Relaxed structures: CdHg2Te3

A uniaxial stress strained CdHg2Te3 along [100]. Positive strain is tensile. Indices refer to the conventional cell of the ordered crystal (C2). On the hexagonal axes of the simpler crystal in which Cd and Hg aren't told apart, [100] is of the type <10-10>. The atoms and the rest of the lattice relaxed, so that the only stress is the imposed one.

CdHg2Te3 (C2), relaxed in PBEsol (Quantum ESPRESSO):
{"group": "C2", "cell": {"a": 7.792, "b": 4.535, "c": 10.217, "beta": 92.24}, "sites": [["Cd", "2b", 0, 0.3961, 0.5], ["Hg", "4c", 0.1797, 0.8202, 0.1644], ["Te", "2a", 0, 0.4435, 0], ["Te", "4c", 0.2305, 0.76, 0.663]]}

CdHg2Te3 (C2), -0.75% uniaxial strain along [100], relaxed in PBEsol (Quantum ESPRESSO):
{"group": "C2", "cell": {"a": 7.733, "b": 4.542, "c": 10.245, "beta": 92.32}, "sites": [["Cd", "2b", 0, 0.3948, 0.5], ["Hg", "4c", 0.1792, 0.8209, 0.1646], ["Te", "2a", 0, 0.4435, 0], ["Te", "4c", 0.2298, 0.7599, 0.6633]]}

CdHg2Te3 (C2), +0.75% uniaxial strain along [100], relaxed in PBEsol (Quantum ESPRESSO):
{"group": "C2", "cell": {"a": 7.85, "b": 4.527, "c": 10.188, "beta": 92.16}, "sites": [["Cd", "2b", 0, 0.3979, 0.5], ["Hg", "4c", 0.1805, 0.8195, 0.1639], ["Te", "2a", 0, 0.4432, 0], ["Te", "4c", 0.2314, 0.76, 0.6628]]}

CdHg2Te3 (C2), +1.5% uniaxial strain along [100], relaxed in PBEsol (Quantum ESPRESSO):
{"group": "C2", "cell": {"a": 7.908, "b": 4.52, "c": 10.157, "beta": 92.08}, "sites": [["Cd", "2b", 0, 0.3995, 0.5], ["Hg", "4c", 0.1812, 0.8187, 0.1635], ["Te", "2a", 0, 0.4428, 0], ["Te", "4c", 0.2321, 0.7601, 0.6626]]}

CdHg2Te3 (C2), +1.5% uniaxial strain along [100], other dimensions held, relaxed in PBEsol (Quantum ESPRESSO):
{"group": "C2", "cell": {"a": 7.908, "b": 4.534, "c": 10.217, "beta": 92.27}, "sites": [["Cd", "2b", 0, 0.4002, 0.5], ["Hg", "4c", 0.1805, 0.8194, 0.1637], ["Te", "2a", 0, 0.445, 0], ["Te", "4c", 0.2332, 0.7581, 0.6624]]}
